Relaxed structures: Ga4Al3As6Sb

One point defect at a time was put into Ga4Al3As6Sb: Al vacancy (site 1 of 3); As-on-Al antisite (site 1 of 3). The perfect cell has 56 atoms. Its lattice was held, and the atoms relaxed.

Ga4Al3As6Sb (Cm), relaxed in r2SCAN:
{"group": "Cm", "cell": {"a": 7.03, "b": 4.061, "c": 23.332, "beta": 95.79}, "sites": [["Al", "2a", 0.2153, 0.5, 0.1458], ["Al", "2a", 0.2883, 0, 0.8649], ["Al", "2a", 0.3556, 0.5, 0.5667], ["As", "2a", 0.0335, 0.5, 0.6005], ["As", "2a", 0.1067, 0, 0.3202], ["As", "2a", 0.1799, 0.5, 0.0398], ["As", "2a", 0.3202, 0.5, 0.4606], ["As", "2a", 0.3932, 0, 0.1797], ["As", "2a", 0.4662, 0.5, 0.8989], ["Ga", "2a", 0.0017, 0, 0.005], ["Ga", "2a", 0.0687, 0.5, 0.7059], ["Ga", "2a", 0.142, 0, 0.426], ["Ga", "2a", 0.4286, 0, 0.2858], ["Sb", "2a", 0.2501, 0, 0.7502]]}

Ga4Al3As6Sb (Cm), relaxed in PBEsol:
{"group": "Cm", "cell": {"a": 7.022, "b": 4.054, "c": 23.293, "beta": 95.76}, "sites": [["Al", "2a", 0.2153, 0.5, 0.1458], ["Al", "2a", 0.2884, 0, 0.8652], ["Al", "2a", 0.3555, 0.5, 0.5663], ["As", "2a", 0.0335, 0.5, 0.6003], ["As", "2a", 0.1066, 0, 0.3201], ["As", "2a", 0.1799, 0.5, 0.0397], ["As", "2a", 0.3201, 0.5, 0.4603], ["As", "2a", 0.3933, 0, 0.1798], ["As", "2a", 0.4664, 0.5, 0.8992], ["Ga", "2a", 0.0018, 0, 0.0054], ["Ga", "2a", 0.0685, 0.5, 0.7056], ["Ga", "2a", 0.1419, 0, 0.4258], ["Ga", "2a", 0.4286, 0, 0.2859], ["Sb", "2a", 0.2501, 0, 0.7504]]}

Ga4Al3As6Sb (Cm), relaxed in r2SCAN+D3(BJ):
{"group": "Cm", "cell": {"a": 6.997, "b": 4.039, "c": 23.222, "beta": 95.74}, "sites": [["Al", "2a", 0.2153, 0.5, 0.1458], ["Al", "2a", 0.2883, 0, 0.865], ["Al", "2a", 0.3556, 0.5, 0.5667], ["As", "2a", 0.0335, 0.5, 0.6004], ["As", "2a", 0.1067, 0, 0.3202], ["As", "2a", 0.1799, 0.5, 0.0398], ["As", "2a", 0.3202, 0.5, 0.4606], ["As", "2a", 0.3933, 0, 0.1797], ["As", "2a", 0.4663, 0.5, 0.899], ["Ga", "2a", 0.0017, 0, 0.005], ["Ga", "2a", 0.0686, 0.5, 0.7058], ["Ga", "2a", 0.142, 0, 0.4259], ["Ga", "2a", 0.4286, 0, 0.2858], ["Sb", "2a", 0.25, 0, 0.7503]]}

A neutral Al vacancy (site 1 of 3) in Ga4Al3As6Sb (Cm), 56-atom cell, relaxed in r2SCAN:
55
Lattice="4.0605 -7.033 0 4.0582 7.0317 0.0013 -4.0552 -2.3413 23.2123" pbc="T T T"
Ga 2.033 -3.515 0.061
Ga 0 0 0.119
Ga 4.06 -0.003 0.062
Ga 2.027 3.517 0.062
As 4.06 -2.345 0.921
As 2.034 1.175 0.915
As 6.084 1.174 0.915
As 4.059 4.682 0.915
Al 4.06 -2.345 3.373
Al 2.03 1.172 3.367
Al 6.088 1.172 3.367
Al 4.059 4.687 3.367
As 4.06 -4.691 4.164
As 2.028 -1.171 4.164
As 6.091 -1.172 4.164
As 4.059 2.344 4.164
Ga 4.061 -4.689 6.617
Ga 2.03 -1.171 6.617
Ga 6.092 -1.172 6.617
Ga 4.06 2.344 6.619
As 2.033 -3.515 7.419
As 0.001 0.001 7.422
As 4.061 -0.001 7.42
As 2.029 3.517 7.42
Ga 2.034 -3.514 9.865
Ga 0.002 0.001 9.868
Ga 4.061 -0.003 9.866
Ga 2.028 3.518 9.866
As 2.03 -5.859 10.672
As 0.002 -2.345 10.672
As 4.061 -2.344 10.69
As 2.033 1.174 10.673
Al 2.033 -5.859 13.123
Al 0.002 -2.343 13.123
Al 2.032 1.173 13.123
Al 4.062 -2.344 13.151
As 0.003 -4.687 13.93
As -2.021 -1.167 13.924
As 2.026 -1.167 13.925
As 0.002 2.338 13.925
Ga 0.006 -4.685 16.373
Ga -1.911 -1.103 16.361
Ga 1.915 -1.102 16.362
Ga 0.004 2.21 16.362
Sb 2.062 -3.498 17.461
Sb 4.062 -0.029 17.462
Sb 2.006 3.532 17.462
Sb 0.001 0.001 17.797
Al 0.004 -6.989 20.188
Al -1.99 -3.535 20.188
Al 1.998 -3.535 20.188
As 2.121 -5.909 20.848
As 0.004 -2.242 20.848
As 1.945 1.123 20.848
As 4.064 -2.343 20.867

A neutral Al vacancy (site 1 of 3) in Ga4Al3As6Sb (Cm), 56-atom cell, relaxed in r2SCAN+D3(BJ):
55
Lattice="4.0388 -6.9954 0 4.04 6.9961 -0.0015 -4.0441 -2.3348 23.1071" pbc="T T T"
Ga 2.017 -3.499 0.045
Ga 4.039 0.001 0.047
Ga 2.02 3.497 0.047
Ga -0.001 0 0.114
As 4.037 -2.333 0.896
As 2.025 1.169 0.905
As 6.053 1.17 0.903
As 4.039 4.657 0.903
Al 4.037 -2.333 3.342
Al 2.02 1.166 3.347
Al 6.056 1.167 3.345
Al 4.038 4.662 3.345
As 4.038 -4.665 4.139
As 2.018 -1.167 4.139
As 6.057 -1.166 4.137
As 4.038 2.332 4.145
Ga 4.038 -4.664 6.583
Ga 2.018 -1.167 6.583
Ga 6.058 -1.166 6.582
Ga 4.039 2.332 6.59
As 2.021 -3.497 7.386
As -0.001 -0.001 7.382
As 4.038 -0.003 7.385
As 2.016 3.499 7.385
Ga 2.022 -3.496 9.824
Ga -0.002 -0.001 9.82
Ga 4.038 -0.006 9.823
Ga 2.014 3.5 9.823
As 2.017 -5.83 10.623
As -0.002 -2.334 10.623
As 2.019 1.166 10.623
As 4.038 -2.333 10.651
Al 2.018 -5.831 13.067
Al -0.002 -2.332 13.067
Al 4.037 -2.333 13.107
Al 2.017 1.164 13.066
As -0.003 -4.665 13.866
As -2.013 -1.162 13.872
As 2.008 -1.162 13.87
As -0.002 2.32 13.87
Ga 0.001 -4.663 16.3
Ga -1.898 -1.096 16.301
Ga 1.893 -1.093 16.3
Ga 0 2.186 16.3
Sb 2.046 -3.482 17.385
Sb 4.037 -0.031 17.384
Sb 1.992 3.512 17.384
Sb -0.003 -0.002 17.755
Al -0.006 -6.951 20.1
Al -1.984 -3.525 20.1
Al 1.974 -3.524 20.098
As 2.125 -5.897 20.735
As -0.006 -2.207 20.735
As 1.903 1.099 20.731
As 4.035 -2.334 20.765

A neutral As-on-Al antisite (site 1 of 3) in Ga4Al3As6Sb (Cm), 56-atom cell, spin-polarized, relaxed in r2SCAN:
56
Lattice="4.0605 -7.033 0 4.0582 7.0317 0.0013 -4.0552 -2.3413 23.2123" pbc="T T T"
Ga 0.001 0 0.125
Ga 2.041 -3.51 0.156
Ga 4.06 -0.013 0.156
Ga 2.018 3.523 0.156
As 2.029 1.172 0.93
As 6.091 1.17 0.931
As 4.059 4.689 0.931
As 4.06 -2.345 0.982
Al 4.06 -2.345 3.43
Al 2.029 1.171 3.392
Al 6.091 1.17 3.393
Al 4.059 4.69 3.393
As 4.061 -4.694 4.185
As 2.025 -1.169 4.185
As 6.094 -1.17 4.186
As 4.06 2.344 4.169
Ga 4.062 -4.693 6.644
Ga 2.027 -1.169 6.644
Ga 6.094 -1.17 6.646
Ga 4.06 2.344 6.631
As 2.03 -3.517 7.428
As 0.001 0.001 7.445
As 4.06 0.003 7.429
As 2.032 3.515 7.429
Ga 2.03 -3.517 9.877
Ga 0.002 0.001 9.893
Ga 4.061 0.004 9.878
Ga 2.034 3.515 9.878
As 2.03 -5.858 10.686
As 0.003 -2.346 10.686
As 4.062 -2.344 10.664
As 2.034 1.174 10.687
Al 2.03 -5.858 13.143
Al 0.002 -2.346 13.143
Al 4.061 -2.344 13.113
Al 2.033 1.174 13.144
As 0.002 -4.687 13.933
As -2.034 -1.175 13.907
As 2.039 -1.175 13.909
As 0.001 2.353 13.909
Ga 0.003 -4.687 16.378
Ga -2.05 -1.184 16.354
Ga 2.055 -1.184 16.356
Ga 0.002 2.371 16.356
Sb 0.002 0.001 17.307
Sb 0.004 -7.028 17.41
Sb -2.024 -3.516 17.41
Sb 2.031 -3.516 17.411
Al 0.004 -7.042 20.069
Al -2.035 -3.508 20.069
Al 2.045 -3.508 20.069
As 0.002 0.001 20.091
As 1.933 -5.799 20.915
As 0.005 -2.459 20.915
As 4.065 -2.342 20.873
As 2.132 1.231 20.916

A neutral As-on-Al antisite (site 1 of 3) in Ga4Al3As6Sb (Cm), 56-atom cell, spin-polarized, relaxed in PBEsol:
56
Lattice="4.0539 -7.0216 0 4.0544 7.0219 -0.0005 -4.0556 -2.3415 23.1761" pbc="T T T"
Ga 0 0 0.132
Ga 2.035 -3.506 0.157
Ga 4.055 -0.01 0.156
Ga 2.018 3.516 0.156
As 2.027 1.17 0.921
As 6.082 1.17 0.922
As 4.054 4.682 0.922
As 4.053 -2.341 0.962
Al 4.053 -2.341 3.415
Al 2.026 1.17 3.384
Al 6.081 1.169 3.384
Al 4.053 4.682 3.384
As 4.053 -4.687 4.176
As 2.021 -1.168 4.176
As 6.084 -1.169 4.177
As 4.053 2.34 4.164
Ga 4.054 -4.685 6.634
Ga 2.024 -1.168 6.634
Ga 6.084 -1.169 6.635
Ga 4.054 2.341 6.624
As 2.026 -3.511 7.416
As 0 0 7.429
As 4.053 0.001 7.417
As 2.028 3.51 7.417
Ga 2.026 -3.512 9.864
Ga 0 0 9.875
Ga 4.054 0.002 9.864
Ga 2.029 3.51 9.864
As 2.025 -5.85 10.664
As 0 -2.342 10.664
As 4.054 -2.341 10.653
As 2.028 1.171 10.664
Al 2.024 -5.851 13.118
Al -0.001 -2.343 13.118
Al 4.053 -2.341 13.104
Al 2.027 1.17 13.118
As -0.002 -4.682 13.906
As -2.03 -1.172 13.896
As 2.028 -1.172 13.896
As -0.001 2.342 13.896
Ga -0.001 -4.682 16.343
Ga -2.048 -1.182 16.338
Ga 2.046 -1.182 16.338
Ga 0 2.363 16.338
Sb -0.001 0 17.319
Sb -0.001 -7.016 17.381
Sb -2.023 -3.514 17.381
Sb 2.021 -3.514 17.381
Al -0.002 -7.04 20.026
Al -2.043 -3.503 20.026
Al 2.044 -3.501 20.026
As -0.003 -0.002 20.07
As 4.055 -2.34 20.843
As 1.927 -5.793 20.873
As 0 -2.456 20.873
As 2.12 1.224 20.872

A neutral As-on-Al antisite (site 1 of 3) in Ga4Al3As6Sb (Cm), 56-atom cell, spin-polarized, relaxed in r2SCAN+D3(BJ):
56
Lattice="4.0388 -6.9954 0 4.04 6.9961 -0.0015 -4.0441 -2.3348 23.1071" pbc="T T T"
Ga 0 0 0.123
Ga 2.03 -3.492 0.154
Ga 4.04 -0.013 0.153
Ga 2.008 3.505 0.153
As 2.019 1.166 0.925
As 6.06 1.165 0.925
As 4.039 4.666 0.925
As 4.039 -2.332 0.979
Al 4.038 -2.332 3.415
Al 2.017 1.165 3.376
Al 6.06 1.165 3.375
Al 4.039 4.666 3.375
As 4.038 2.332 4.148
As 4.038 -4.67 4.167
As 2.013 -1.163 4.167
As 6.063 -1.163 4.166
Ga 4.038 -4.669 6.614
Ga 2.014 -1.164 6.614
Ga 6.061 -1.164 6.614
Ga 4.039 2.332 6.597
As 2.016 -3.5 7.393
As -0.001 -0.001 7.411
As 4.038 0.002 7.392
As 2.021 3.496 7.392
Ga 2.015 -3.5 9.831
Ga -0.002 -0.001 9.848
Ga 4.038 0.003 9.831
Ga 2.022 3.495 9.831
As 2.015 -5.829 10.636
As -0.001 -2.336 10.636
As 4.038 -2.332 10.611
As 2.021 1.167 10.636
Al 4.037 -2.333 13.049
Al 2.014 -5.829 13.083
Al -0.003 -2.336 13.083
Al 2.019 1.166 13.082
As -2.03 -1.172 13.841
As 2.024 -1.172 13.841
As -0.003 2.339 13.841
As -0.003 -4.666 13.87
Ga -0.003 -4.665 16.303
Ga -2.045 -1.181 16.277
Ga 2.039 -1.18 16.277
Ga -0.003 2.356 16.277
Sb -0.003 -0.002 17.229
Sb -0.004 -6.996 17.334
Sb -2.021 -3.501 17.334
Sb 2.015 -3.5 17.334
Al -0.005 -7.01 19.978
Al -2.034 -3.495 19.978
Al 2.027 -3.493 19.977
As -0.005 -0.003 19.999
As 1.914 -5.773 20.821
As -0.003 -2.451 20.821
As 4.036 -2.333 20.776
As 2.114 1.22 20.82
